Relaxed structures: Cu2ZnSnS4

Biaxial strain was applied to Cu2ZnSnS4 in the (001) plane. Positive strain is tensile. The atoms and the rest of the lattice relaxed, so that the only stress is the imposed one.

Cu2ZnSnS4 (I-4), relaxed in PBEsol+D3(BJ) (SIESTA):
{"group": "I-4", "cell": {"a": 5.332, "c": 10.69}, "sites": [["Cu", "2a", 0, 0, 0], ["Cu", "2d", 0, 0.5, 0.75], ["S", "8g", 0.2298, 0.7386, 0.8808], ["Sn", "2c", 0, 0.5, 0.25], ["Zn", "2b", 0, 0, 0.5]]}

Cu2ZnSnS4 (I-4), -2.4% biaxial strain in the (001) plane, relaxed in r2SCAN (our DFT code):
{"group": "I-4", "cell": {"a": 5.284, "c": 11.142}, "sites": [["Cu", "2a", 0, 0, 0], ["Cu", "2d", 0, 0.5, 0.75], ["S", "8g", 0.2343, 0.7416, 0.8789], ["Sn", "2c", 0, 0.5, 0.25], ["Zn", "2b", 0, 0, 0.5]]}

Cu2ZnSnS4 (I-4), -2.4% biaxial strain in the (001) plane, relaxed in PBEsol (our DFT code):
{"group": "I-4", "cell": {"a": 5.244, "c": 11.082}, "sites": [["Cu", "2a", 0, 0, 0], ["Cu", "2d", 0, 0.5, 0.75], ["S", "8g", 0.2303, 0.7399, 0.8797], ["Sn", "2c", 0, 0.5, 0.25], ["Zn", "2b", 0, 0, 0.5]]}

Cu2ZnSnS4 (I-4), -2.4% biaxial strain in the (001) plane, relaxed in BEEF-vdW (VASP):
{"group": "I-4", "cell": {"a": 5.378, "c": 11.321}, "sites": [["Cu", "2a", 0, 0, 0], ["Cu", "2d", 0, 0.5, 0.75], ["S", "8g", 0.2357, 0.7422, 0.8786], ["Sn", "2c", 0, 0.5, 0.25], ["Zn", "2b", 0, 0, 0.5]]}

Cu2ZnSnS4 (I-4), -2.4% biaxial strain in the (001) plane, relaxed in PBEsol+D3(BJ) (SIESTA):
{"group": "I-4", "cell": {"a": 5.204, "c": 11.043}, "sites": [["Cu", "2a", 0, 0, 0], ["Cu", "2d", 0, 0.5, 0.75], ["S", "8g", 0.2285, 0.7381, 0.8804], ["Sn", "2c", 0, 0.5, 0.25], ["Zn", "2b", 0, 0, 0.5]]}

Cu2ZnSnS4 (I-4), -1.2% biaxial strain in the (001) plane, relaxed in r2SCAN (our DFT code):
{"group": "I-4", "cell": {"a": 5.349, "c": 10.982}, "sites": [["Cu", "2a", 0, 0, 0], ["Cu", "2d", 0, 0.5, 0.75], ["S", "8g", 0.2349, 0.7419, 0.879], ["Sn", "2c", 0, 0.5, 0.25], ["Zn", "2b", 0, 0, 0.5]]}

Cu2ZnSnS4 (I-4), -1.2% biaxial strain in the (001) plane, relaxed in PBEsol (our DFT code):
{"group": "I-4", "cell": {"a": 5.309, "c": 10.918}, "sites": [["Cu", "2a", 0, 0, 0], ["Cu", "2d", 0, 0.5, 0.75], ["S", "8g", 0.2309, 0.7402, 0.8798], ["Sn", "2c", 0, 0.5, 0.25], ["Zn", "2b", 0, 0, 0.5]]}

Cu2ZnSnS4 (I-4), -1.2% biaxial strain in the (001) plane, relaxed in BEEF-vdW (VASP):
{"group": "I-4", "cell": {"a": 5.444, "c": 11.162}, "sites": [["Cu", "2a", 0, 0, 0], ["Cu", "2d", 0, 0.5, 0.75], ["S", "8g", 0.2365, 0.7425, 0.8787], ["Sn", "2c", 0, 0.5, 0.25], ["Zn", "2b", 0, 0, 0.5]]}

Cu2ZnSnS4 (I-4), -1.2% biaxial strain in the (001) plane, relaxed in PBEsol+D3(BJ) (SIESTA):
{"group": "I-4", "cell": {"a": 5.268, "c": 10.865}, "sites": [["Cu", "2a", 0, 0, 0], ["Cu", "2d", 0, 0.5, 0.75], ["S", "8g", 0.2291, 0.7383, 0.8806], ["Sn", "2c", 0, 0.5, 0.25], ["Zn", "2b", 0, 0, 0.5]]}

Cu2ZnSnS4 (I-4), +1.2% biaxial strain in the (001) plane, relaxed in r2SCAN (our DFT code):
{"group": "I-4", "cell": {"a": 5.479, "c": 10.66}, "sites": [["Cu", "2a", 0, 0, 0], ["Cu", "2d", 0, 0.5, 0.75], ["S", "8g", 0.2364, 0.7425, 0.8792], ["Sn", "2c", 0, 0.5, 0.25], ["Zn", "2b", 0, 0, 0.5]]}

Cu2ZnSnS4 (I-4), +1.2% biaxial strain in the (001) plane, relaxed in PBEsol (our DFT code):
{"group": "I-4", "cell": {"a": 5.438, "c": 10.589}, "sites": [["Cu", "2a", 0, 0, 0], ["Cu", "2d", 0, 0.5, 0.75], ["S", "8g", 0.232, 0.7407, 0.8801], ["Sn", "2c", 0, 0.5, 0.25], ["Zn", "2b", 0, 0, 0.5]]}

Cu2ZnSnS4 (I-4), +1.2% biaxial strain in the (001) plane, relaxed in BEEF-vdW (VASP):
{"group": "I-4", "cell": {"a": 5.577, "c": 10.844}, "sites": [["Cu", "2a", 0, 0, 0], ["Cu", "2d", 0, 0.5, 0.75], ["S", "8g", 0.2381, 0.7432, 0.879], ["Sn", "2c", 0, 0.5, 0.25], ["Zn", "2b", 0, 0, 0.5]]}

Cu2ZnSnS4 (I-4), +1.2% biaxial strain in the (001) plane, relaxed in PBEsol+D3(BJ) (SIESTA):
{"group": "I-4", "cell": {"a": 5.396, "c": 10.515}, "sites": [["Cu", "2a", 0, 0, 0], ["Cu", "2d", 0, 0.5, 0.75], ["S", "8g", 0.2304, 0.7388, 0.881], ["Sn", "2c", 0, 0.5, 0.25], ["Zn", "2b", 0, 0, 0.5]]}

Cu2ZnSnS4 (I-4), +2.4% biaxial strain in the (001) plane, relaxed in r2SCAN (our DFT code):
{"group": "I-4", "cell": {"a": 5.544, "c": 10.497}, "sites": [["Cu", "2a", 0, 0, 0], ["Cu", "2d", 0, 0.5, 0.75], ["S", "8g", 0.2372, 0.7428, 0.8794], ["Sn", "2c", 0, 0.5, 0.25], ["Zn", "2b", 0, 0, 0.5]]}

Cu2ZnSnS4 (I-4), +2.4% biaxial strain in the (001) plane, relaxed in PBEsol (our DFT code):
{"group": "I-4", "cell": {"a": 5.502, "c": 10.422}, "sites": [["Cu", "2a", 0, 0, 0], ["Cu", "2d", 0, 0.5, 0.75], ["S", "8g", 0.2326, 0.741, 0.8802], ["Sn", "2c", 0, 0.5, 0.25], ["Zn", "2b", 0, 0, 0.5]]}

Cu2ZnSnS4 (I-4), +2.4% biaxial strain in the (001) plane, relaxed in BEEF-vdW (VASP):
{"group": "I-4", "cell": {"a": 5.643, "c": 10.685}, "sites": [["Cu", "2a", 0, 0, 0], ["Cu", "2d", 0, 0.5, 0.75], ["S", "8g", 0.239, 0.7436, 0.8791], ["Sn", "2c", 0, 0.5, 0.25], ["Zn", "2b", 0, 0, 0.5]]}

Cu2ZnSnS4 (I-4), +2.4% biaxial strain in the (001) plane, relaxed in PBEsol+D3(BJ) (SIESTA):
{"group": "I-4", "cell": {"a": 5.46, "c": 10.34}, "sites": [["Cu", "2a", 0, 0, 0], ["Cu", "2d", 0, 0.5, 0.75], ["S", "8g", 0.2311, 0.7391, 0.8812], ["Sn", "2c", 0, 0.5, 0.25], ["Zn", "2b", 0, 0, 0.5]]}

Cu2ZnSnS4 (I-4), +2.4% biaxial strain in the (001) plane, other dimensions held, relaxed in r2SCAN (our DFT code):
{"group": "I-4", "cell": {"a": 5.544, "c": 10.823}, "sites": [["Cu", "2a", 0, 0, 0], ["Cu", "2d", 0, 0.5, 0.75], ["S", "8g", 0.2378, 0.7434, 0.8789], ["Sn", "2c", 0, 0.5, 0.25], ["Zn", "2b", 0, 0, 0.5]]}

Cu2ZnSnS4 (I-4), +2.4% biaxial strain in the (001) plane, other dimensions held, relaxed in PBEsol (our DFT code):
{"group": "I-4", "cell": {"a": 5.502, "c": 10.754}, "sites": [["Cu", "2a", 0, 0, 0], ["Cu", "2d", 0, 0.5, 0.75], ["S", "8g", 0.2328, 0.7415, 0.8797], ["Sn", "2c", 0, 0.5, 0.25], ["Zn", "2b", 0, 0, 0.5]]}

Cu2ZnSnS4 (I-4), +2.4% biaxial strain in the (001) plane, other dimensions held, relaxed in BEEF-vdW (VASP):
{"group": "I-4", "cell": {"a": 5.643, "c": 11.003}, "sites": [["Cu", "2a", 0, 0, 0], ["Cu", "2d", 0, 0.5, 0.75], ["S", "8g", 0.2394, 0.744, 0.8787], ["Sn", "2c", 0, 0.5, 0.25], ["Zn", "2b", 0, 0, 0.5]]}

Cu2ZnSnS4 (I-4), +2.4% biaxial strain in the (001) plane, other dimensions held, relaxed in PBEsol+D3(BJ) (SIESTA):
{"group": "I-4", "cell": {"a": 5.46, "c": 10.69}, "sites": [["Cu", "2a", 0, 0, 0], ["Cu", "2d", 0, 0.5, 0.75], ["S", "8g", 0.2312, 0.7394, 0.8807], ["Sn", "2c", 0, 0.5, 0.25], ["Zn", "2b", 0, 0, 0.5]]}
